Relaxed structures: InSb

One point defect at a time was put into InSb: In vacancy; H interstitial. The perfect cell has 32 atoms. Its lattice was held, and the atoms relaxed.

A neutral In vacancy in InSb (F-43m), 32-atom cell, relaxed in LDA (VASP):
{"group": "I-43m", "cell": {"a": 12.918}, "sites": [["In", "6b", 0, 0, 0.5], ["In", "24g", 0.0063, 0.2426, 0.2426], ["Sb", "8c", 0.1026, 0.1026, 0.1026], ["Sb", "24g", 0.1267, 0.3731, 0.3731]]}

A neutral H interstitial in InSb (F-43m), 32-atom cell, relaxed in LDA (VASP):
33
Lattice="-6.4592 -6.4592 6.4592 -6.4592 6.4592 -6.4592 -6.4592 -6.4592 -6.4592" pbc="T T T"
In -9.775 -0.076 -9.609
Sb -11.303 -4.822 -8.069
Sb -8.063 -1.618 -8.053
In -6.458 -6.432 -6.423
In -9.676 -3.233 -6.446
In -6.474 0.004 -6.426
Sb -14.843 -5.142 -5.132
Sb -11.258 -1.559 -4.868
Sb -11.303 -8.079 -4.813
Sb -8.08 -4.837 -4.827
Sb -4.86 -1.604 -4.813
Sb -8.08 1.62 -4.829
Sb -4.879 4.821 -4.836
H -13.803 -4.092 -4.077
In -9.677 -6.456 -3.224
In -6.471 -3.236 -3.227
In -9.676 0.024 -3.207
In -3.236 0.022 -3.224
In -6.479 3.22 -3.221
In -12.688 -2.988 -2.977
Sb -8.063 -8.063 -1.609
Sb -4.859 -4.823 -1.594
Sb -8.084 -1.635 -1.625
Sb -11.258 -4.878 -1.549
Sb -1.658 -1.556 -1.547
In -9.774 -9.618 -0.065
In -6.397 -0.072 -0.063
In -6.474 -6.436 0.014
In -9.675 -3.217 0.034
In -3.236 -3.234 0.032
Sb -8.079 -4.839 1.63
In -6.478 -3.231 3.231
Sb -4.877 -4.845 4.832
